Relaxed structures: Si2GeSn

Films of Si2GeSn were cut with (010), (100) or (110) faces. Hydrogen caps every broken bond. Indices refer to the conventional cell of the ordered crystal (Fmm2). The in-plane lattice was held at the bulk's, and all atoms relaxed.

The (010) surface of Si2GeSn (Fmm2), 14.5 Å film, hydrogen-capped, relaxed in LDA (CP2K):
16
Lattice="5.4681 -0.0326 0 -1.4465 3.7377 0 0 0 27.7797" pbc="T T F"
H -0.19 0.806 6.475
H -1.044 3.014 6.475
Si -0.67 1.889 7.366
Sn 3.029 1.172 9.102
Ge 0.842 2.475 9.111
Si -0.68 1.886 10.875
Si 0.045 0.017 12.128
Ge 1.562 0.605 13.89
Sn 2.302 3.04 13.89
Si 0.045 0.017 15.652
Si -0.68 1.886 16.904
Sn 3.029 1.172 18.678
Ge 0.842 2.475 18.668
Si -0.67 1.889 20.414
H -0.19 0.806 21.305
H -1.044 3.014 21.305

The (100) surface of Si2GeSn (Fmm2), 12.1 Å film, hydrogen-capped, relaxed in r2SCAN (our DFT code):
32
Lattice="7.0887 0.0418 0 -0.483 7.0723 0 0 0 25.7751" pbc="T T F"
H 5.237 1.761 6.194
H 1.56 5.175 6.393
H 1.34 1.63 6.836
H 5.08 5.657 6.836
Sn 4.669 2.289 7.728
Ge 2.066 4.705 7.765
Si 2.063 2.296 7.962
Si 4.468 4.887 7.962
Ge 5.85 1.192 9.784
Sn 0.865 5.821 9.795
Si 1.177 1.362 9.92
Si 5.335 5.839 9.92
Sn 4.666 2.291 11.846
Si 2.037 2.292 11.897
Ge 2.049 4.721 11.855
Si 4.47 4.913 11.897
Ge 5.835 1.206 13.92
Si 1.168 1.356 13.878
Sn 0.88 5.807 13.929
Si 5.34 5.849 13.878
Si 2.032 2.282 15.855
Si 4.48 4.919 15.855
Sn 4.651 2.305 15.981
Ge 2.064 4.707 15.991
Si 1.166 1.33 17.813
Si 5.366 5.853 17.813
Ge 5.852 1.19 18.01
Sn 0.883 5.804 18.047
H 1.777 2.1 18.939
H 4.643 5.187 18.939
H 5.346 1.66 19.382
H 1.451 5.276 19.582

The (100) surface of Si2GeSn (Fmm2), 12.1 Å film, hydrogen-capped, relaxed in PBEsol (our DFT code):
32
Lattice="7.0764 0.0327 0 -0.4912 7.0594 0 0 0 25.7751" pbc="T T F"
H 5.228 1.749 6.199
H 1.543 5.17 6.391
H 1.325 1.611 6.843
H 5.077 5.651 6.843
Sn 4.656 2.28 7.74
Ge 2.055 4.695 7.773
Si 2.058 2.29 7.974
Si 4.454 4.87 7.974
Ge 5.838 1.182 9.79
Sn 0.856 5.809 9.8
Si 1.175 1.356 9.929
Si 5.32 5.82 9.929
Sn 4.655 2.281 11.847
Si 2.034 2.286 11.901
Ge 2.038 4.711 11.857
Si 4.456 4.895 11.901
Ge 5.822 1.198 13.919
Si 1.164 1.349 13.874
Sn 0.871 5.794 13.928
Si 5.326 5.832 13.874
Si 2.027 2.274 15.846
Si 4.467 4.902 15.846
Sn 4.639 2.295 15.975
Ge 2.054 4.696 15.985
Si 1.161 1.324 17.801
Si 5.35 5.836 17.801
Ge 5.839 1.182 18.002
Sn 0.873 5.793 18.035
H 1.784 2.105 18.932
H 4.618 5.157 18.932
H 5.327 1.657 19.384
H 1.444 5.262 19.576

The (100) surface of Si2GeSn (Fmm2), 12.1 Å film, hydrogen-capped, relaxed in LDA (CP2K):
32
Lattice="6.9832 0.0434 0 -0.4736 6.9672 0 0 0 25.7751" pbc="T T F"
H 5.183 1.715 6.298
H 1.505 5.13 6.48
H 1.307 1.587 6.894
H 5.024 5.589 6.894
Sn 4.605 2.252 7.796
Ge 2.025 4.647 7.823
Si 2.035 2.263 8.013
Si 4.403 4.813 8.013
Ge 5.755 1.184 9.827
Sn 0.86 5.729 9.833
Si 1.163 1.335 9.952
Si 5.264 5.752 9.952
Si 2.013 2.257 11.908
Sn 4.601 2.255 11.861
Ge 2.011 4.66 11.868
Si 4.407 4.836 11.908
Ge 5.74 1.198 13.907
Si 1.153 1.33 13.867
Sn 0.873 5.717 13.914
Si 5.268 5.763 13.867
Si 2.009 2.247 15.823
Si 4.418 4.841 15.823
Sn 4.588 2.267 15.942
Ge 2.026 4.646 15.948
Si 1.148 1.308 17.763
Si 5.29 5.769 17.763
Ge 5.753 1.185 17.952
Sn 0.877 5.713 17.979
H 1.769 2.084 18.881
H 4.562 5.092 18.881
H 5.234 1.668 19.295
H 1.454 5.177 19.477

The (110) surface of Si2GeSn (Fmm2), 13.0 Å film, hydrogen-capped, relaxed in r2SCAN (our DFT code):
36
Lattice="10.3324 0 0 0 5.2605 0 0 0 28.4062" pbc="T T F"
H 5.283 2.322 6.638
H 2.516 5.109 7.102
H 7.539 5.03 7.259
Si 5.217 2.796 8.053
H 0.136 1.545 8.488
Sn 3.306 4.516 8.513
Ge 6.847 4.516 8.531
Si 5.214 0.848 9.364
Si 0.07 2.012 9.907
Ge 1.696 3.73 10.409
Sn 8.493 3.733 10.393
Si 0.067 0.074 11.225
Si 5.232 1.26 11.686
Sn 3.315 2.945 12.305
Ge 6.878 2.942 12.293
Si 5.241 4.578 13.034
Si 0.067 0.488 13.539
Ge 1.711 2.146 14.203
Sn 8.471 2.146 14.203
Si 0.067 3.804 14.867
Si 5.241 4.975 15.372
Sn 3.315 1.347 16.101
Ge 6.878 1.351 16.113
Si 5.232 3.033 16.721
Si 0.067 4.218 17.181
Ge 1.696 0.562 17.998
Sn 8.493 0.559 18.014
Si 0.07 2.28 18.5
Si 5.214 3.445 19.042
H 0.136 2.748 19.918
Sn 3.306 5.036 19.893
Ge 6.847 5.037 19.876
Si 5.217 1.497 20.353
H 7.539 4.523 21.147
H 2.516 4.444 21.304
H 5.283 1.97 21.768

The (110) surface of Si2GeSn (Fmm2), 13.0 Å film, hydrogen-capped, relaxed in PBEsol (our DFT code):
36
Lattice="10.3268 0 0 0 5.2451 0 0 0 28.4062" pbc="T T F"
H 5.271 2.305 6.649
H 2.517 5.106 7.111
H 7.542 5.026 7.26
Si 5.21 2.79 8.075
H 0.135 1.525 8.487
Sn 3.306 4.509 8.53
Ge 6.844 4.506 8.542
Si 5.211 0.844 9.382
Si 0.068 2.005 9.916
Ge 1.695 3.72 10.417
Sn 8.49 3.722 10.4
Si 0.065 0.071 11.235
Si 5.228 1.257 11.697
Sn 3.315 2.938 12.308
Ge 6.876 2.934 12.296
Si 5.237 4.562 13.038
Si 0.066 0.489 13.543
Ge 1.713 2.14 14.203
Sn 8.468 2.14 14.203
Si 0.066 3.791 14.863
Si 5.237 4.963 15.369
Sn 3.315 1.342 16.099
Ge 6.876 1.346 16.11
Si 5.228 3.023 16.71
Si 0.065 4.208 17.172
Ge 1.695 0.559 17.99
Sn 8.49 0.557 18.007
Si 0.068 2.275 18.49
Si 5.211 3.436 19.025
H 0.135 2.754 19.92
Sn 3.306 5.015 19.876
Ge 6.844 5.019 19.864
Si 5.21 1.489 20.331
H 7.542 4.499 21.146
H 2.517 4.419 21.295
H 5.271 1.975 21.757

The (110) surface of Si2GeSn (Fmm2), 13.0 Å film, hydrogen-capped, relaxed in LDA (CP2K):
36
Lattice="10.1755 0 0 0 5.1862 0 0 0 28.4062" pbc="T T F"
H 5.188 2.297 6.719
H 2.459 5.054 7.215
H 7.458 4.978 7.353
Si 5.13 2.779 8.133
H 0.139 1.507 8.532
Sn 3.247 4.472 8.596
Ge 6.757 4.468 8.601
Si 5.132 0.846 9.424
Si 0.066 1.986 9.948
Sn 8.359 3.68 10.437
Ge 1.681 3.678 10.461
Si 0.059 0.071 11.258
Si 5.149 1.248 11.72
Sn 3.262 2.905 12.332
Ge 6.789 2.9 12.316
Si 5.16 4.51 13.047
Si 0.06 0.485 13.547
Ge 1.696 2.116 14.203
Sn 8.338 2.116 14.203
Si 0.06 3.747 14.859
Si 5.16 4.907 15.359
Sn 3.262 1.327 16.074
Ge 6.789 1.331 16.09
Si 5.149 2.983 16.686
Si 0.059 4.16 17.148
Ge 1.681 0.554 17.945
Sn 8.359 0.551 17.969
Si 0.066 2.245 18.459
Si 5.132 3.386 18.982
Sn 3.247 4.946 19.81
Ge 6.757 4.95 19.805
H 0.139 2.724 19.874
Si 5.13 1.453 20.274
H 7.458 4.44 21.053
H 2.459 4.364 21.192
H 5.188 1.935 21.687
